Relaxed structures: Pb3CdSe2Te2

Shear strain was applied to Pb3CdSe2Te2 between [11-20] and [1-100]. The strain is the decrease of the right angle between them, in hundredths of a radian. Only the atoms relaxed in the strained cells.

Pb3CdSe2Te2 (R3m), +0.75% shear strain between [11-20] and [1-100], relaxed in PBEsol (VASP):
8
Lattice="-2.195 -3.7855 0 -2.1667 3.7692 0 2.1856 1.2673 -14.1586" pbc="T T T"
Te -2.188 1.251 -13.93
Cd 0.006 2.518 -12.288
Se 0.014 0 -10.847
Pb -2.173 1.251 -9.096
Te 0.014 2.518 -7.144
Pb -0.001 0 -5.186
Se -2.18 1.251 -3.47
Pb -2.187 -1.267 -1.753

Pb3CdSe2Te2 (R3m), +1.5% shear strain between [11-20] and [1-100], relaxed in PBEsol (VASP):
8
Lattice="-2.2092 -3.7937 0 -2.1525 3.761 0 2.1903 1.2755 -14.1586" pbc="T T T"
Te -2.194 1.243 -13.93
Cd 0.011 2.518 -12.289
Se 0.027 0.001 -10.846
Pb -2.164 1.242 -9.097
Te 0.028 2.519 -7.144
Pb -0.002 0 -5.186
Se -2.178 1.243 -3.469
Pb -2.194 -1.275 -1.753

Pb3CdSe2Te2 (R3m), +2.25% shear strain between [11-20] and [1-100], relaxed in PBEsol (VASP):
8
Lattice="-2.2234 -3.8019 0 -2.1384 3.7528 0 2.195 1.2837 -14.1586" pbc="T T T"
Te -0.063 -2.519 -13.93
Cd 0.016 2.516 -12.29
Se 0.041 0.002 -10.844
Pb -2.156 1.233 -9.097
Te -2.181 -1.283 -7.143
Pb -0.004 0 -5.187
Se -2.177 1.235 -3.469
Pb -2.2 -1.284 -1.753
